Relaxed structures: Sc2CoGa

The outermost plane of Ga on both faces of a (110) film of Sc2CoGa was replaced by Al, Cu or Ru. The film has 16 atoms in its cell. They relaxed, at the in-plane lattice that an earlier step gave it.

A (110) film of Sc2CoGa, about 9 Å thick, spin-polarized, not the ground state, relaxed in PBEsol:
16
Lattice="4.5243 0 0 0 6.3984 0 0 0 19.7865" pbc="T T F"
Sc 0 1.624 6.313
Sc 0 4.774 6.313
Ga 2.262 0 6.505
Co 2.262 3.199 6.984
Co 0 0 8.216
Ga 0 3.199 8.484
Sc 2.262 1.561 8.803
Sc 2.262 4.838 8.803
Sc 0 1.639 10.983
Sc 0 4.76 10.983
Ga 2.262 0 11.303
Co 2.262 3.199 11.57
Co 0 0 12.802
Ga 0 3.199 13.281
Sc 2.262 1.575 13.474
Sc 2.262 4.824 13.474

A (110) film of Sc2CoGa, about 9 Å thick, with Al for the outermost Ga, relaxed in PBEsol:
16
Lattice="4.5243 0 0 0 6.3984 0 0 0 20.1602" pbc="T T F"
Sc 0 1.666 6.433
Sc 0 4.733 6.433
Al 2.262 0 6.688
Co 2.262 3.199 7.14
Co 0 0 8.259
Ga 0 3.199 8.651
Sc 2.262 1.563 8.986
Sc 2.262 4.836 8.986
Sc 0 1.636 11.174
Sc 0 4.762 11.174
Ga 2.262 0 11.509
Co 2.262 3.199 11.901
Co 0 0 13.02
Al 0 3.199 13.472
Sc 2.262 1.533 13.727
Sc 2.262 4.865 13.727

A (110) film of Sc2CoGa, about 9 Å thick, with Cu for the outermost Ga, relaxed in PBEsol:
16
Lattice="4.5243 0 0 0 6.3984 0 0 0 20.1602" pbc="T T F"
Sc 0 1.607 6.605
Sc 0 4.792 6.605
Cu 2.262 0 6.906
Co 2.262 3.199 7.172
Co 0 0 8.595
Ga 0 3.199 8.749
Sc 2.262 1.569 8.981
Sc 2.262 4.829 8.981
Sc 0 1.63 11.179
Sc 0 4.768 11.179
Ga 2.262 0 11.411
Co 2.262 3.199 11.565
Co 0 0 12.988
Cu 0 3.199 13.254
Sc 2.262 1.592 13.555
Sc 2.262 4.806 13.555

A (110) film of Sc2CoGa, about 9 Å thick, with Ru for the outermost Ga, spin-polarized, relaxed in PBEsol:
16
Lattice="4.5243 0 0 0 6.3984 0 0 0 20.1602" pbc="T T F"
Sc 0 1.534 6.622
Sc 0 4.864 6.622
Ru 2.262 0 6.915
Co 2.262 3.199 7.137
Co 0 0 8.829
Ga 0 3.199 8.756
Sc 2.262 1.545 8.963
Sc 2.262 4.854 8.963
Sc 0 1.655 11.197
Sc 0 4.744 11.197
Co 2.262 3.199 11.331
Ga 2.262 0 11.404
Co 0 0 13.023
Ru 0 3.199 13.245
Sc 2.262 1.665 13.539
Sc 2.262 4.733 13.539
